Relaxed structures: HgZnSSe

Superlattices of HgZnSSe and CdZnSSe were built with (0001) interfaces. Each has n planes of Hg and then n of Cd, and n was varied. Indices refer to the conventional cell of the ordered crystal (P3m1). Each stands free: its atoms and lattice relaxed, so the two kinds of layer share one in-plane lattice. The two pure crystals are given unstrained, in the same structure.

HgZnSSe (P3m1), relaxed in LDA (CP2K):
{"group": "P3m1", "cell": {"a": 4.022, "c": 6.625}, "sites": [["Hg", "1c", "2/3", "1/3", 0.0017], ["S", "1b", "1/3", "2/3", 0.1466], ["Se", "1c", "2/3", "1/3", 0.6088], ["Zn", "1b", "1/3", "2/3", 0.4929]]}

CdHgZn2S2Se2 (P3m1), 1 + 1 superlattice, relaxed in PBEsol (VASP):
{"group": "P3m1", "cell": {"a": 4.055, "c": 13.332}, "sites": [["Cd", "1b", "1/3", "2/3", 0.0029], ["Hg", "1b", "1/3", "2/3", 0.5011], ["S", "1c", "2/3", "1/3", 0.0713], ["S", "1c", "2/3", "1/3", 0.5732], ["Se", "1b", "1/3", "2/3", 0.3038], ["Se", "1b", "1/3", "2/3", 0.8059], ["Zn", "1c", "2/3", "1/3", 0.245], ["Zn", "1c", "2/3", "1/3", 0.7469]]}

CdHgZn2S2Se2 (P3m1), 1 + 1 superlattice, relaxed in LDA (CP2K):
{"group": "P3m1", "cell": {"a": 4.017, "c": 13.231}, "sites": [["Cd", "1b", "1/3", "2/3", 0.002], ["Hg", "1b", "1/3", "2/3", 0.5009], ["S", "1c", "2/3", "1/3", 0.072], ["S", "1c", "2/3", "1/3", 0.5733], ["Se", "1b", "1/3", "2/3", 0.304], ["Se", "1b", "1/3", "2/3", 0.8054], ["Zn", "1c", "2/3", "1/3", 0.2456], ["Zn", "1c", "2/3", "1/3", 0.7467]]}

CdHgZn2S2Se2 (P3m1), 2 + 2 superlattice, relaxed in r2SCAN (VASP):
{"group": "P3m1", "cell": {"a": 4.08, "c": 26.876}, "sites": [["Cd", "1b", "1/3", "2/3", 0.0016], ["Cd", "1b", "1/3", "2/3", 0.2511], ["Hg", "1b", "1/3", "2/3", 0.5], ["Hg", "1b", "1/3", "2/3", 0.7505], ["S", "1c", "2/3", "1/3", 0.0363], ["S", "1c", "2/3", "1/3", 0.2857], ["S", "1c", "2/3", "1/3", 0.5366], ["S", "1c", "2/3", "1/3", 0.7871], ["Se", "1b", "1/3", "2/3", 0.1526], ["Se", "1b", "1/3", "2/3", 0.4015], ["Se", "1b", "1/3", "2/3", 0.6521], ["Se", "1b", "1/3", "2/3", 0.9032], ["Zn", "1c", "2/3", "1/3", 0.1228], ["Zn", "1c", "2/3", "1/3", 0.3724], ["Zn", "1c", "2/3", "1/3", 0.6231], ["Zn", "1c", "2/3", "1/3", 0.8734]]}

CdHgZn2S2Se2 (P3m1), 2 + 2 superlattice, relaxed in PBEsol (VASP):
{"group": "P3m1", "cell": {"a": 4.056, "c": 26.663}, "sites": [["Cd", "1b", "1/3", "2/3", 0.0019], ["Cd", "1b", "1/3", "2/3", 0.251], ["Hg", "1b", "1/3", "2/3", 0.5001], ["Hg", "1b", "1/3", "2/3", 0.751], ["S", "1c", "2/3", "1/3", 0.036], ["S", "1c", "2/3", "1/3", 0.2852], ["S", "1c", "2/3", "1/3", 0.5362], ["S", "1c", "2/3", "1/3", 0.7871], ["Se", "1b", "1/3", "2/3", 0.1525], ["Se", "1b", "1/3", "2/3", 0.4014], ["Se", "1b", "1/3", "2/3", 0.6523], ["Se", "1b", "1/3", "2/3", 0.9034], ["Zn", "1c", "2/3", "1/3", 0.1228], ["Zn", "1c", "2/3", "1/3", 0.3721], ["Zn", "1c", "2/3", "1/3", 0.6231], ["Zn", "1c", "2/3", "1/3", 0.8739]]}

CdHgZn2S2Se2 (P3m1), 2 + 2 superlattice, relaxed in LDA (CP2K):
{"group": "P3m1", "cell": {"a": 4.018, "c": 26.463}, "sites": [["Cd", "1b", "1/3", "2/3", 0.0013], ["Cd", "1b", "1/3", "2/3", 0.2508], ["Hg", "1b", "1/3", "2/3", 0.5001], ["Hg", "1b", "1/3", "2/3", 0.7506], ["S", "1c", "2/3", "1/3", 0.0363], ["S", "1c", "2/3", "1/3", 0.2858], ["S", "1c", "2/3", "1/3", 0.5364], ["S", "1c", "2/3", "1/3", 0.7869], ["Se", "1b", "1/3", "2/3", 0.1525], ["Se", "1b", "1/3", "2/3", 0.4017], ["Se", "1b", "1/3", "2/3", 0.6522], ["Se", "1b", "1/3", "2/3", 0.903], ["Zn", "1c", "2/3", "1/3", 0.123], ["Zn", "1c", "2/3", "1/3", 0.3725], ["Zn", "1c", "2/3", "1/3", 0.6231], ["Zn", "1c", "2/3", "1/3", 0.8736]]}

CdHgZn2S2Se2 (P3m1), 3 + 3 superlattice, relaxed in r2SCAN (VASP):
{"group": "P3m1", "cell": {"a": 4.08, "c": 40.306}, "sites": [["Cd", "1b", "1/3", "2/3", 0.0015], ["Cd", "1b", "1/3", "2/3", 0.1677], ["Cd", "1b", "1/3", "2/3", 0.3337], ["Hg", "1b", "1/3", "2/3", 0.4996], ["Hg", "1b", "1/3", "2/3", 0.6668], ["Hg", "1b", "1/3", "2/3", 0.834], ["S", "1c", "2/3", "1/3", 0.0245], ["S", "1c", "2/3", "1/3", 0.1907], ["S", "1c", "2/3", "1/3", 0.3567], ["S", "1c", "2/3", "1/3", 0.5241], ["S", "1c", "2/3", "1/3", 0.6912], ["S", "1c", "2/3", "1/3", 0.8585], ["Se", "1b", "1/3", "2/3", 0.102], ["Se", "1b", "1/3", "2/3", 0.2682], ["Se", "1b", "1/3", "2/3", 0.4339], ["Se", "1b", "1/3", "2/3", 0.6011], ["Se", "1b", "1/3", "2/3", 0.7683], ["Se", "1b", "1/3", "2/3", 0.9358], ["Zn", "1c", "2/3", "1/3", 0.0821], ["Zn", "1c", "2/3", "1/3", 0.2484], ["Zn", "1c", "2/3", "1/3", 0.4143], ["Zn", "1c", "2/3", "1/3", 0.5818], ["Zn", "1c", "2/3", "1/3", 0.7489], ["Zn", "1c", "2/3", "1/3", 0.9162]]}

CdHgZn2S2Se2 (P3m1), 3 + 3 superlattice, relaxed in PBEsol (VASP):
{"group": "P3m1", "cell": {"a": 4.057, "c": 39.989}, "sites": [["Cd", "1b", "1/3", "2/3", 0.0016], ["Cd", "1b", "1/3", "2/3", 0.1676], ["Cd", "1b", "1/3", "2/3", 0.3337], ["Hg", "1b", "1/3", "2/3", 0.4998], ["Hg", "1b", "1/3", "2/3", 0.667], ["Hg", "1b", "1/3", "2/3", 0.8343], ["S", "1c", "2/3", "1/3", 0.0243], ["S", "1c", "2/3", "1/3", 0.1904], ["S", "1c", "2/3", "1/3", 0.3565], ["S", "1c", "2/3", "1/3", 0.5239], ["S", "1c", "2/3", "1/3", 0.6911], ["S", "1c", "2/3", "1/3", 0.8583], ["Se", "1b", "1/3", "2/3", 0.1019], ["Se", "1b", "1/3", "2/3", 0.268], ["Se", "1b", "1/3", "2/3", 0.434], ["Se", "1b", "1/3", "2/3", 0.6012], ["Se", "1b", "1/3", "2/3", 0.7685], ["Se", "1b", "1/3", "2/3", 0.9359], ["Zn", "1c", "2/3", "1/3", 0.0822], ["Zn", "1c", "2/3", "1/3", 0.2482], ["Zn", "1c", "2/3", "1/3", 0.4144], ["Zn", "1c", "2/3", "1/3", 0.5818], ["Zn", "1c", "2/3", "1/3", 0.7491], ["Zn", "1c", "2/3", "1/3", 0.9162]]}

CdHgZn2S2Se2 (P3m1), 3 + 3 superlattice, relaxed in LDA (CP2K):
{"group": "P3m1", "cell": {"a": 4.018, "c": 39.686}, "sites": [["Cd", "1b", "1/3", "2/3", 0.001], ["Cd", "1b", "1/3", "2/3", 0.1673], ["Cd", "1b", "1/3", "2/3", 0.3337], ["Hg", "1b", "1/3", "2/3", 0.5], ["Hg", "1b", "1/3", "2/3", 0.6669], ["Hg", "1b", "1/3", "2/3", 0.8339], ["S", "1c", "2/3", "1/3", 0.0243], ["S", "1c", "2/3", "1/3", 0.1907], ["S", "1c", "2/3", "1/3", 0.357], ["S", "1c", "2/3", "1/3", 0.5241], ["S", "1c", "2/3", "1/3", 0.6911], ["S", "1c", "2/3", "1/3", 0.8581], ["Se", "1b", "1/3", "2/3", 0.1018], ["Se", "1b", "1/3", "2/3", 0.2682], ["Se", "1b", "1/3", "2/3", 0.4343], ["Se", "1b", "1/3", "2/3", 0.6013], ["Se", "1b", "1/3", "2/3", 0.7683], ["Se", "1b", "1/3", "2/3", 0.9355], ["Zn", "1c", "2/3", "1/3", 0.0821], ["Zn", "1c", "2/3", "1/3", 0.2485], ["Zn", "1c", "2/3", "1/3", 0.4149], ["Zn", "1c", "2/3", "1/3", 0.582], ["Zn", "1c", "2/3", "1/3", 0.749], ["Zn", "1c", "2/3", "1/3", 0.9159]]}

CdZnSSe (P3m1), relaxed in r2SCAN (VASP):
{"group": "P3m1", "cell": {"a": 4.074, "c": 6.696}, "sites": [["Cd", "1c", "2/3", "1/3", 0.0054], ["S", "1b", "1/3", "2/3", 0.1435], ["Se", "1c", "2/3", "1/3", 0.6099], ["Zn", "1b", "1/3", "2/3", 0.4912]]}

CdZnSSe (P3m1), relaxed in LDA (CP2K):
{"group": "P3m1", "cell": {"a": 4.013, "c": 6.607}, "sites": [["Cd", "1c", "2/3", "1/3", 0.004], ["S", "1b", "1/3", "2/3", 0.1442], ["Se", "1c", "2/3", "1/3", 0.61], ["Zn", "1b", "1/3", "2/3", 0.4918]]}
